Hf3TaC2N2 (P4/mmm)

Hf3TaC2N2 was modelled from Hf3ZrC2N2 (P4/mmm; itself made from HfN by substitution) by replacing Zr by Ta.

Method
We optimised the atoms and lattice with plane-wave r2SCAN in our DFT code, keeping the symmetry. For comparison we relaxed it with PBEsol (our DFT code).

Computing times, on virtual CPUs of a shared Intel Xeon server
Method | k-points | One run
r2SCAN (our DFT code) | 13×13×5 | 1.9 min on 1 CPU
PBEsol (our DFT code) | 13×13×5 | 70 s on 1 CPU
MS0 (VASP) | 13×13×5 | not given
r2SCAN+SOC (our DFT code) | 13×13×5 | 2.4 min on 2 CPUs
HSE06 (our DFT code) | 11×11×4 | 57 s on 8 CPUs
One run is the wall time to compute the 8-atom cell from scratch, at fixed geometry with those k-points, plus any analysis of its bands, orbitals and charges, which differs between methods.

The formation energy's elemental references include diamond-cubic C. The resistivity is only the part that phonons cause in a perfect, ordered crystal, by the Boltzmann equation with harmonic phonons and no thermal expansion. In tests, half of 74 compounds measured 1.1 to 2 times r2SCAN's value, or 1.2 to 2.1 times PBEsol's, in part from their defects. A quarter measured more, carbides often several times as much, and a few about a third less than was computed. Spin-orbit coupling is left out, and can matter with Hf or Ta: in tests with Ta, W, Re, Ir and Pt, leaving it out put the resistivity 4 to 36% low. The mean over directions is the inverse of the mean conductivity, and is near a polycrystal's value.

Structure
data_Hf3TaC2N2
_symmetry_space_group_name_H-M 'P4/mmm'
_symmetry_Int_Tables_number 123
_cell_length_a 3.204
_cell_length_b 3.204
_cell_length_c 9.107
_cell_angle_alpha 90
_cell_angle_beta 90
_cell_angle_gamma 90
loop_
_atom_site_label
_atom_site_fract_x
_atom_site_fract_y
_atom_site_fract_z
C1 0 0 0.5
C2 0 0 0
N1 0.5 0.5 0.2483
Ta1 0.5 0.5 0
Hf1 0 0 0.2468
Hf2 0.5 0.5 0.5

Properties
Property | Method and value
Formation energy (eV/atom) | r2SCAN gives −1.423, PBEsol gives −1.366
Volume per atom (Å³) | r2SCAN gives 11.69, PBEsol gives 11.49
Resistivity from phonons at 300 K (mean over directions), in μΩ cm | r2SCAN gives 27.5, PBEsol gives 18.9
Bulk modulus (GPa) | PBEsol gives 288

It has no band gap in r2SCAN, and the states at the Fermi level are mainly Hf d and Ta d. It has none in HSE06 either.

Stability
At 0 K, r2SCAN finds no imaginary vibration in a supercell of 256 atoms.